Relaxed structures: Pb2Sn2S3Te

In Pb2Sn2S3Te, a fraction x of the S atoms was replaced by Se. Every composition used one cell of 16 atoms with 6 of these sites, and the atoms and the lattice relaxed.

Pb4Sn4SeS5Te2 (Fmm2), unstable to distortion according to a learned potential, relaxed in PBEsol (VASP):
{"group": "Fmm2", "cell": {"a": 8.448, "b": 12.009, "c": 17.182}, "sites": [["Pb", "8c", 0, 0.2468, 0.5524], ["Pb", "8d", 0.2437, 0, 0.6803], ["S", "4a", 0, 0, 0.5612], ["S", "8b", 0.25, 0.25, 0.1965], ["S", "8b", 0.25, 0.25, 0.4415], ["Se", "4a", 0, 0, 0.0629], ["Sn", "8c", 0, 0.2499, 0.8024], ["Sn", "8d", 0.245, 0, 0.4462], ["Te", "4a", 0, 0, 0.3159], ["Te", "4a", 0, 0, 0.8212]]}

Pb4Sn4SeS5Te2 (Fmm2), unstable to distortion according to a learned potential, relaxed in BEEF-vdW (VASP):
{"group": "Fmm2", "cell": {"a": 8.654, "b": 12.366, "c": 17.971}, "sites": [["Pb", "8c", 0, 0.2464, 0.5495], ["Pb", "8d", 0.2439, 0, 0.6781], ["S", "4a", 0, 0, 0.5665], ["S", "8b", 0.25, 0.25, 0.1982], ["S", "8b", 0.25, 0.25, 0.4464], ["Se", "4a", 0, 0, 0.066], ["Sn", "8c", 0, 0.2496, 0.2972], ["Sn", "8d", 0.2467, 0, 0.4435], ["Te", "4a", 0, 0, 0.3186], ["Te", "4a", 0, 0, 0.823]]}

Pb2Sn2Se2STe (Pmm2), relaxed in r2SCAN (VASP):
{"group": "Pmm2", "cell": {"a": 4.327, "b": 6.154, "c": 8.752}, "sites": [["Pb", "1b", 0, 0.5, 0.3869], ["Pb", "1c", 0.5, 0, 0.1513], ["S", "1a", 0, 0, 0.3727], ["Se", "1d", 0.5, 0.5, 0.1096], ["Se", "1d", 0.5, 0.5, 0.6188], ["Sn", "1b", 0, 0.5, 0.8864], ["Sn", "1c", 0.5, 0, 0.6117], ["Te", "1a", 0, 0, 0.8627]]}

Pb2Sn2Se2STe (Pmm2), relaxed in PBEsol (VASP):
{"group": "Pmm2", "cell": {"a": 4.278, "b": 6.077, "c": 8.566}, "sites": [["Pb", "1b", 0, 0.5, 0.3761], ["Pb", "1c", 0.5, 0, 0.1441], ["S", "1a", 0, 0, 0.3834], ["Se", "1d", 0.5, 0.5, 0.1195], ["Se", "1d", 0.5, 0.5, 0.6293], ["Sn", "1b", 0, 0.5, 0.8744], ["Sn", "1c", 0.5, 0, 0.6037], ["Te", "1a", 0, 0, 0.8696]]}

Pb2Sn2Se2STe (Pmm2), relaxed in BEEF-vdW (VASP):
{"group": "Pmm2", "cell": {"a": 4.39, "b": 6.255, "c": 8.966}, "sites": [["Pb", "1a", 0, 0, 0.1546], ["Pb", "1d", 0.5, 0.5, 0.3888], ["S", "1c", 0.5, 0, 0.3674], ["Se", "1b", 0, 0.5, 0.1086], ["Se", "1b", 0, 0.5, 0.6153], ["Sn", "1a", 0, 0, 0.6153], ["Sn", "1d", 0.5, 0.5, 0.89], ["Te", "1c", 0.5, 0, 0.8599]]}

Pb4Sn4Se5STe2 (Fmm2), relaxed in PBEsol (VASP):
{"group": "Fmm2", "cell": {"a": 8.597, "b": 12.191, "c": 17.21}, "sites": [["Pb", "8c", 0, 0.2465, 0.0618], ["Pb", "8d", 0.2446, 0, 0.1799], ["S", "4a", 0, 0, 0.0579], ["Se", "4a", 0, 0, 0.5592], ["Se", "8b", 0.25, 0.25, 0.1904], ["Se", "8b", 0.25, 0.25, 0.4353], ["Sn", "8c", 0, 0.2498, 0.3126], ["Sn", "8d", 0.2443, 0, 0.9461], ["Te", "4a", 0, 0, 0.3178], ["Te", "4a", 0, 0, 0.8128]]}

Pb4Sn4Se5STe2 (Fmm2), relaxed in BEEF-vdW (VASP):
{"group": "Fmm2", "cell": {"a": 8.825, "b": 12.556, "c": 18.051}, "sites": [["Pb", "8c", 0, 0.246, 0.0542], ["Pb", "8d", 0.2439, 0, 0.1755], ["S", "4a", 0, 0, 0.0671], ["Se", "4a", 0, 0, 0.5655], ["Se", "8b", 0.25, 0.25, 0.1963], ["Se", "8b", 0.25, 0.25, 0.4426], ["Sn", "8c", 0, 0.2494, 0.8039], ["Sn", "8d", 0.2475, 0, 0.941], ["Te", "4a", 0, 0, 0.3221], ["Te", "4a", 0, 0, 0.8183]]}

Pb2Sn2Se3Te (Pmm2), relaxed in r2SCAN (VASP):
{"group": "Pmm2", "cell": {"a": 4.365, "b": 6.196, "c": 8.868}, "sites": [["Pb", "1a", 0, 0, 0.1408], ["Pb", "1d", 0.5, 0.5, 0.3921], ["Se", "1b", 0, 0.5, 0.1069], ["Se", "1b", 0, 0.5, 0.6178], ["Se", "1c", 0.5, 0, 0.3727], ["Sn", "1a", 0, 0, 0.6167], ["Sn", "1d", 0.5, 0.5, 0.8907], ["Te", "1c", 0.5, 0, 0.8622]]}

Pb2Sn2Se3Te (Pmm2), relaxed in PBEsol (VASP):
{"group": "Pmm2", "cell": {"a": 4.321, "b": 6.117, "c": 8.648}, "sites": [["Pb", "1a", 0, 0, 0.1376], ["Pb", "1d", 0.5, 0.5, 0.38], ["Se", "1b", 0, 0.5, 0.1158], ["Se", "1b", 0, 0.5, 0.6272], ["Se", "1c", 0.5, 0, 0.38], ["Sn", "1a", 0, 0, 0.6132], ["Sn", "1d", 0.5, 0.5, 0.8786], ["Te", "1c", 0.5, 0, 0.8676]]}

Pb2Sn2Se3Te (Pmm2), relaxed in BEEF-vdW (VASP):
{"group": "Pmm2", "cell": {"a": 4.434, "b": 6.304, "c": 9.077}, "sites": [["Pb", "1a", 0, 0, 0.1427], ["Pb", "1d", 0.5, 0.5, 0.3941], ["Se", "1b", 0, 0.5, 0.1066], ["Se", "1b", 0, 0.5, 0.6149], ["Se", "1c", 0.5, 0, 0.3683], ["Sn", "1a", 0, 0, 0.6196], ["Sn", "1d", 0.5, 0.5, 0.8942], ["Te", "1c", 0.5, 0, 0.8596]]}
